Relaxed structures: Rb2AgMnF6

A uniaxial stress strained Rb2AgMnF6 along [111]. Positive strain is tensile. The atoms and the rest of the lattice relaxed, so that the only stress is the imposed one.

Rb2AgMnF6 (Fm-3m), spin-polarized, unstable to distortion according to a learned potential, relaxed in PBEsol (Quantum ESPRESSO):
{"group": "Fm-3m", "cell": {"a": 8.575}, "sites": [["Ag", "4b", 0, 0, 0.5], ["F", "24e", 0, 0, 0.2263], ["Mn", "4a", 0, 0, 0], ["Rb", "8c", 0.25, 0.25, 0.25]]}

Rb2AgMnF6 (Fm-3m), -1.6% uniaxial strain along [111], spin-polarized, relaxed in PBEsol (Quantum ESPRESSO):
{"group": "R-3m", "cell": {"a": 6.1, "c": 14.615}, "sites": [["Ag", "3b", 0, 0, 0.5], ["F", "18h", 0.033, 0.5165, 0.743], ["Mn", "3a", 0, 0, 0], ["Rb", "6c", 0, 0, 0.2504]]}

Rb2AgMnF6 (Fm-3m), -0.8% uniaxial strain along [111], spin-polarized, relaxed in PBEsol (Quantum ESPRESSO):
{"group": "R-3m", "cell": {"a": 6.082, "c": 14.734}, "sites": [["Ag", "3b", 0, 0, 0.5], ["F", "18h", 0.0323, 0.5162, 0.7425], ["Mn", "3a", 0, 0, 0], ["Rb", "6c", 0, 0, 0.2502]]}

Rb2AgMnF6 (Fm-3m), +0.8% uniaxial strain along [111], spin-polarized, relaxed in PBEsol (Quantum ESPRESSO):
{"group": "R-3m", "cell": {"a": 6.045, "c": 14.972}, "sites": [["Ag", "3b", 0, 0, 0.5], ["F", "18h", 0.0309, 0.5155, 0.7417], ["Mn", "3a", 0, 0, 0], ["Rb", "6c", 0, 0, 0.2499]]}

Rb2AgMnF6 (Fm-3m), +1.6% uniaxial strain along [111], spin-polarized, relaxed in PBEsol (Quantum ESPRESSO):
{"group": "R-3m", "cell": {"a": 6.028, "c": 15.091}, "sites": [["Ag", "3b", 0, 0, 0.5], ["F", "18h", 0.0303, 0.5151, 0.7412], ["Mn", "3a", 0, 0, 0], ["Rb", "6c", 0, 0, 0.2498]]}

Rb2AgMnF6 (Fm-3m), +1.6% uniaxial strain along [111], other dimensions held, spin-polarized, relaxed in PBEsol (Quantum ESPRESSO):
{"group": "R-3m", "cell": {"a": 6.064, "c": 15.091}, "sites": [["Ag", "3b", 0, 0, 0.5], ["F", "18h", 0.0314, 0.5157, 0.7413], ["Mn", "3a", 0, 0, 0], ["Rb", "6c", 0, 0, 0.2499]]}
